Relaxed structures: HfZrS2Te2

In a sheet of HfZrS2Te2, one Hf atom in 6 was replaced by Sc, Ti or Nb. All runs used one cell of 36 atoms, in which the atoms and the in-plane lattice relaxed.

A sheet of HfZrS2Te2, relaxed in r2SCAN:
36
Lattice="-6.6095 11.4584 0 -6.6095 -11.4584 0 0 0 16.8328" pbc="T T F"
Te -7.682 -9.549 6.543
Te -7.682 -5.729 6.543
Te -7.682 -1.91 6.543
Te -7.682 1.91 6.543
Te -7.682 5.729 6.543
Te -7.682 9.549 6.543
S -4.44 -7.639 7.093
S -4.44 -3.819 7.093
S -11.049 0 7.093
S -4.44 0 7.093
S -4.44 3.819 7.093
S -4.44 7.639 7.093
Hf -6.61 -7.639 8.416
Zr -3.305 -5.729 8.416
Hf -6.61 -3.819 8.416
Zr -9.914 -1.91 8.416
Zr -3.305 -1.91 8.416
Hf -6.61 0 8.416
Hf 0 0 8.416
Zr -9.914 1.91 8.416
Zr -3.305 1.91 8.416
Hf -6.61 3.819 8.416
Zr -3.305 5.729 8.416
Hf -6.61 7.639 8.416
S -8.779 -7.639 9.74
S -8.779 -3.819 9.74
S -8.779 0 9.74
S -2.17 0 9.74
S -8.779 3.819 9.74
S -8.779 7.639 9.74
Te -5.537 -9.549 10.289
Te -5.537 -5.729 10.289
Te -5.537 -1.91 10.289
Te -5.537 1.91 10.289
Te -5.537 5.729 10.289
Te -5.537 9.549 10.289

A sheet of HfZrS2Te2, relaxed in PBEsol:
36
Lattice="-6.4853 11.1197 0 -6.4853 -11.1197 0 0 0 16.8328" pbc="T T F"
Te -7.55 -9.266 6.515
Te -7.55 -5.56 6.515
Te -7.55 -1.853 6.515
Te -7.55 1.853 6.515
Te -7.55 5.56 6.515
Te -7.55 9.266 6.515
S -4.36 -7.413 7.06
S -4.36 -3.707 7.06
S -10.845 0 7.06
S -4.36 0 7.06
S -4.36 3.707 7.06
S -4.36 7.413 7.06
Hf -6.485 -7.413 8.416
Zr -3.243 -5.56 8.416
Hf -6.485 -3.707 8.416
Zr -9.728 -1.853 8.416
Zr -3.243 -1.853 8.416
Hf -6.485 0 8.416
Hf 0 0 8.416
Zr -9.728 1.853 8.416
Zr -3.243 1.853 8.416
Hf -6.485 3.707 8.416
Zr -3.243 5.56 8.416
Hf -6.485 7.413 8.416
S -8.611 -7.413 9.773
S -8.611 -3.707 9.773
S -8.611 0 9.773
S -2.125 0 9.773
S -8.611 3.707 9.773
S -8.611 7.413 9.773
Te -5.421 -9.266 10.317
Te -5.421 -5.56 10.317
Te -5.421 -1.853 10.317
Te -5.421 1.853 10.317
Te -5.421 5.56 10.317
Te -5.421 9.266 10.317

Sc substituting for Hf in a sheet of HfZrS2Te2, 1 in 6, relaxed in r2SCAN:
36
Lattice="-6.6412 11.3744 0 -6.6412 -11.3744 0 0 0 16.8328" pbc="T T F"
Te -7.74 -9.462 6.524
Te -7.724 -5.683 6.536
Te -7.72 -1.894 6.539
Te -7.72 1.894 6.539
Te -7.724 5.683 6.536
Te -7.74 9.462 6.524
S -4.471 -7.584 7.094
S -4.472 -3.799 7.099
S -11.069 0 7.088
S -4.476 0 7.083
S -4.472 3.799 7.099
S -4.471 7.584 7.094
Hf -6.641 -7.607 8.416
Zr -3.321 -5.687 8.416
Hf -6.641 -3.791 8.416
Zr -9.99 -1.874 8.422
Zr -3.293 -1.874 8.41
Hf -6.641 0 8.416
Sc 0 0 8.416
Zr -9.99 1.874 8.422
Zr -3.293 1.874 8.41
Hf -6.641 3.791 8.416
Zr -3.321 5.687 8.416
Hf -6.641 7.607 8.416
S -8.812 -7.584 9.739
S -8.81 -3.799 9.733
S -8.807 0 9.749
S -2.213 0 9.745
S -8.81 3.799 9.733
S -8.812 7.584 9.739
Te -5.542 -9.462 10.309
Te -5.558 -5.683 10.297
Te -5.562 -1.894 10.294
Te -5.562 1.894 10.294
Te -5.558 5.683 10.297
Te -5.542 9.462 10.309

Sc substituting for Hf in a sheet of HfZrS2Te2, 1 in 6, relaxed in PBEsol:
36
Lattice="-6.5157 11.0724 0 -6.5157 -11.0724 0 0 0 16.8328" pbc="T T F"
Te -7.597 -9.217 6.503
Te -7.587 -5.532 6.513
Te -7.585 -1.844 6.517
Te -7.585 1.844 6.517
Te -7.587 5.532 6.513
Te -7.597 9.217 6.503
S -4.386 -7.383 7.064
S -4.388 -3.697 7.067
S -10.868 0 7.06
S -4.392 0 7.053
S -4.388 3.697 7.067
S -4.386 7.383 7.064
Hf -6.516 -7.399 8.416
Zr -3.258 -5.536 8.416
Hf -6.516 -3.688 8.416
Zr -9.798 -1.827 8.424
Zr -3.233 -1.827 8.409
Hf -6.516 0 8.416
Sc 0 0 8.416
Zr -9.798 1.827 8.424
Zr -3.233 1.827 8.409
Hf -6.516 3.688 8.416
Zr -3.258 5.536 8.416
Hf -6.516 7.399 8.416
S -8.645 -7.383 9.769
S -8.643 -3.697 9.766
S -8.639 0 9.78
S -2.163 0 9.772
S -8.643 3.697 9.766
S -8.645 7.383 9.769
Te -5.435 -9.217 10.33
Te -5.444 -5.532 10.319
Te -5.446 -1.844 10.316
Te -5.446 1.844 10.316
Te -5.444 5.532 10.319
Te -5.435 9.217 10.33

Ti substituting for Hf in a sheet of HfZrS2Te2, 1 in 6, relaxed in r2SCAN:
36
Lattice="-6.589 11.3978 0 -6.589 -11.3978 0 0 0 16.8328" pbc="T T F"
Te -7.659 -5.713 6.538
Te -7.668 -1.9 6.539
Te -7.668 1.9 6.539
Te -7.659 5.713 6.538
Te -7.623 -9.555 6.57
Te -7.623 9.555 6.57
S -4.429 -7.601 7.084
S -4.423 -3.794 7.09
S -11.084 0 7.125
S -4.422 0 7.088
S -4.423 3.794 7.09
S -4.429 7.601 7.084
Hf -6.589 -7.624 8.416
Zr -3.294 -5.699 8.416
Hf -6.589 -3.804 8.416
Zr -9.905 -1.889 8.414
Zr -3.273 -1.889 8.419
Hf -6.589 0 8.416
Ti 0 0 8.416
Zr -9.905 1.889 8.414
Zr -3.273 1.889 8.419
Hf -6.589 3.804 8.416
Zr -3.294 5.699 8.416
Hf -6.589 7.624 8.416
S -8.749 -7.601 9.749
S -8.755 -3.794 9.743
S -8.756 0 9.745
S -2.094 0 9.708
S -8.755 3.794 9.743
S -8.749 7.601 9.749
Te -5.554 -9.555 10.263
Te -5.519 -5.713 10.295
Te -5.51 -1.9 10.293
Te -5.51 1.9 10.293
Te -5.519 5.713 10.295
Te -5.554 9.555 10.263

Ti substituting for Hf in a sheet of HfZrS2Te2, 1 in 6, relaxed in PBEsol:
36
Lattice="-6.4697 11.0105 0 -6.4697 -11.0105 0 0 0 16.8328" pbc="T T F"
Te -7.497 -9.236 6.532
Te -7.533 -5.522 6.505
Te -7.545 -1.837 6.507
Te -7.545 1.837 6.507
Te -7.533 5.522 6.505
Te -7.497 9.236 6.532
S -4.355 -7.345 7.048
S -4.351 0 7.048
S -4.355 7.345 7.048
S -4.351 -3.666 7.052
S -10.894 0 7.095
S -4.351 3.666 7.052
Hf -6.47 -7.371 8.416
Zr -3.235 -5.505 8.416
Hf -6.47 -3.679 8.416
Zr -9.725 -1.825 8.42
Zr -3.214 -1.825 8.413
Hf -6.47 0 8.416
Ti 0 0 8.416
Zr -9.725 1.825 8.42
Zr -3.214 1.825 8.413
Hf -6.47 3.679 8.416
Zr -3.235 5.505 8.416
Hf -6.47 7.371 8.416
S -2.045 0 9.738
S -8.584 -7.345 9.784
S -8.588 -3.666 9.781
S -8.588 0 9.785
S -8.588 3.666 9.781
S -8.584 7.345 9.784
Te -5.443 -9.236 10.301
Te -5.406 -5.522 10.328
Te -5.394 -1.837 10.325
Te -5.394 1.837 10.325
Te -5.406 5.522 10.328
Te -5.443 9.236 10.301

Nb substituting for Hf in a sheet of HfZrS2Te2, 1 in 6, relaxed in r2SCAN:
36
Lattice="-6.5832 11.3261 0 -6.5832 -11.3261 0 0 0 16.8328" pbc="T T F"
Te -7.641 -9.483 6.522
Te -7.652 -5.684 6.533
Te -7.668 -1.89 6.536
Te -7.668 1.89 6.536
Te -7.652 5.684 6.533
Te -7.641 9.483 6.522
S -4.428 -7.564 7.081
S -4.425 -3.778 7.077
S -11.054 0 7.102
S -4.421 0 7.073
S -4.425 3.778 7.077
S -4.428 7.564 7.081
Hf -6.583 -7.617 8.416
Zr -3.292 -5.663 8.416
Hf -6.583 -3.8 8.416
Zr -9.884 -1.886 8.426
Zr -3.282 -1.886 8.407
Hf -6.583 0 8.416
Nb 0 0 8.416
Zr -9.884 1.886 8.426
Zr -3.282 1.886 8.407
Hf -6.583 3.8 8.416
Zr -3.292 5.663 8.416
Hf -6.583 7.617 8.416
S -2.112 0 9.731
S -8.738 -7.564 9.752
S -8.742 -3.778 9.755
S -8.745 0 9.76
S -8.742 3.778 9.755
S -8.738 7.564 9.752
Te -5.526 -9.483 10.31
Te -5.514 -5.684 10.3
Te -5.498 -1.89 10.297
Te -5.498 1.89 10.297
Te -5.514 5.684 10.3
Te -5.526 9.483 10.31

Nb substituting for Hf in a sheet of HfZrS2Te2, 1 in 6, relaxed in PBEsol:
36
Lattice="-6.4622 10.9133 0 -6.4622 -10.9133 0 0 0 16.8328" pbc="T T F"
Te -7.512 -9.139 6.481
Te -7.523 -5.476 6.495
Te -7.545 -1.82 6.501
Te -7.545 1.82 6.501
Te -7.523 5.476 6.495
Te -7.512 9.139 6.481
S -4.355 -7.288 7.042
S -4.353 -3.643 7.037
S -4.347 0 7.031
S -4.353 3.643 7.037
S -4.355 7.288 7.042
S -10.855 0 7.064
Hf -6.462 -7.348 8.416
Zr -3.231 -5.457 8.416
Hf -6.462 -3.662 8.416
Zr -9.714 -1.814 8.433
Zr -3.211 -1.814 8.399
Hf -6.462 0 8.416
Nb 0 0 8.416
Zr -9.714 1.814 8.433
Zr -3.211 1.814 8.399
Hf -6.462 3.662 8.416
Zr -3.231 5.457 8.416
Hf -6.462 7.348 8.416
S -8.569 -7.288 9.791
S -8.572 -3.643 9.795
S -8.577 0 9.802
S -2.07 0 9.769
S -8.572 3.643 9.795
S -8.569 7.288 9.791
Te -5.401 -5.476 10.338
Te -5.38 -1.82 10.332
Te -5.38 1.82 10.332
Te -5.401 5.476 10.338
Te -5.413 -9.139 10.352
Te -5.413 9.139 10.352
